Relaxed structures: Ag6InSn

In Ag6InSn, one In atom in 4 was replaced by Cd or Hg. All runs used one cell of 32 atoms, in which the atoms and the lattice relaxed.

Cd substituting for In in Ag6InSn (P4/mmm), 1 in 4, relaxed in r2SCAN:
{"group": "I4/mmm", "cell": {"a": 11.952, "c": 8.31}, "sites": [["Ag", "8i", 0, 0.2485, 0], ["Ag", "8j", 0, 0.251, 0.5], ["Ag", "16k", 0.1241, 0.3759, 0.25], ["Ag", "16m", 0.1236, 0.1236, 0.251], ["Cd", "2a", 0, 0, 0], ["In", "2b", 0, 0, 0.5], ["In", "4c", 0, 0.5, 0], ["Sn", "8h", 0.2485, 0.2485, 0]]}

Cd substituting for In in Ag6InSn (P4/mmm), 1 in 4, relaxed in PBEsol:
{"group": "I4/mmm", "cell": {"a": 11.807, "c": 8.223}, "sites": [["Ag", "8i", 0, 0.2488, 0], ["Ag", "8j", 0, 0.2507, 0.5], ["Ag", "16k", 0.1241, 0.3759, 0.25], ["Ag", "16m", 0.1237, 0.1237, 0.2505], ["Cd", "2a", 0, 0, 0], ["In", "2b", 0, 0, 0.5], ["In", "4c", 0, 0.5, 0], ["Sn", "8h", 0.2491, 0.2491, 0]]}

Hg substituting for In in Ag6InSn (P4/mmm), 1 in 4, relaxed in r2SCAN:
{"group": "I4/mmm", "cell": {"a": 11.954, "c": 8.326}, "sites": [["Ag", "8i", 0, 0.2498, 0], ["Ag", "8j", 0, 0.251, 0.5], ["Ag", "16k", 0.124, 0.376, 0.25], ["Ag", "16m", 0.1243, 0.1243, 0.2522], ["Hg", "2a", 0, 0, 0], ["In", "2b", 0, 0, 0.5], ["In", "4c", 0, 0.5, 0], ["Sn", "8h", 0.2485, 0.2485, 0]]}

Hg substituting for In in Ag6InSn (P4/mmm), 1 in 4, relaxed in PBEsol:
{"group": "I4/mmm", "cell": {"a": 11.804, "c": 8.242}, "sites": [["Ag", "8i", 0, 0.2497, 0], ["Ag", "8j", 0, 0.2507, 0.5], ["Ag", "16k", 0.1241, 0.3759, 0.25], ["Ag", "16m", 0.1242, 0.1242, 0.2514], ["Hg", "2a", 0, 0, 0], ["In", "2b", 0, 0, 0.5], ["In", "4c", 0, 0.5, 0], ["Sn", "8h", 0.2491, 0.2491, 0]]}
